Computed properties of BaSiP2O8 (C2/m)

The starting structure is a calculated one from the Open Quantum Materials Database.

VASP relaxed the cell in HSE06, with PBE PAW potentials (O, Si, P, Ba_sv_GW), a 520 eV cutoff, Gaussian smearing of 0.02 eV, 25% exact exchange screened at 0.2 1/Å, and energies, forces and stresses corrected to twice the k-points along each axis by r2SCAN's change. A copy was also relaxed with r2SCAN (VASP) and the machine-learned potential MACE-MPA-0.

Computing times, on virtual CPUs of a shared Intel Xeon server
Method | k-points | One run
HSE06 (VASP) | 4×4×2 | not given
r2SCAN (VASP) | 6×6×4 | not given
r2SCAN+D3(BJ) (GPAW) | 6×6×4 | 3.9 min on 6 CPUs
mTASK (VASP) | 6×6×4 | not given
DD-RSH-CAM (VASP) | 4×4×2 | not given
HSE06+BSE (VASP) | 6×6×3 | not given
MACE-MPA-0 | n/a | under 1 s on 1 CPU
One run is the wall time to compute the 12-atom cell from scratch, at fixed geometry with those k-points, plus any analysis of its bands, orbitals and charges, which differs between methods. One run of DD-RSH-CAM (VASP) leaves out the run for its permittivity. Semilocal runs correct the energies, forces and stresses of HSE06 (VASP) for a coarse k-mesh, and a single run's time leaves them out. The time of a method with +BSE in its name includes its semilocal bands and screening, but not the run whose gap it borrows.

The formation energy's elemental references include orthorhombic P. The HSE06 k-mesh is coarse, which can put its gap about 0.05 eV off.

Band gap (eV): HSE06 gives 7.43, r2SCAN gives 6.25
Formation energy (eV/atom): HSE06 gives −2.795, r2SCAN gives −2.884, MACE-MPA-0 gives −2.766
Volume per atom (Å³): HSE06 gives 12.57, r2SCAN gives 12.47, MACE-MPA-0 gives 13.03
Bulk modulus (GPa): MACE-MPA-0 gives 80
Harmonic-mean electron mass (m_e): r2SCAN gives 0.527

In HSE06 the gap is indirect; the valence edge is mainly O p. The hybrid DD-RSH-CAM in the program VASP disagrees on the band gap, giving 9.89 eV. Excitons were added by the Bethe-Salpeter equation (HSE06+BSE, in VASP), on PBEsol bands moved rigidly to the gap of HSE06. In tests, such excitons' binding energies lay up to 35% above those of published calculations. The ions are held still. In a polar crystal their screening weakens the real binding, at times severalfold if it is well under 1 eV. The equation's k-mesh and limited bands can put its refractive index 5% off, or 10% near the absorption edge. HSE06's gap is often 1 to 3 eV too narrow in a wide-gap crystal, and about 1 eV in a thin film, which puts the excitons too low by as much, and an index up to 15% too high. In HSE06+BSE, the lowest direct exciton's binding energy is 0.80 eV and the mean refractive index at 589 nm is 1.72. The binding energy counts from the smallest direct gap, and that exciton is dark or weak.

At 0 K, MACE-MPA-0 finds no imaginary vibration in a supercell of 48 atoms.

Monoclinic, C2/m (No. 12), with a = 7.966 Å, b = 4.954 Å, c = 7.665 Å, β = 94.1°
O 4i (0.213, 0, 0.558), 4i (0.681, 0, 0.120), 8j (0.029, 0.248, 0.336)
Si 2c (0, 0, 1/2)
P 4i (0.638, 0, 0.308)
Ba 2a (0, 0, 0)

Si has 6 O at 1.73 to 1.78 Å; P has 4 O at 1.51 to 1.54 Å.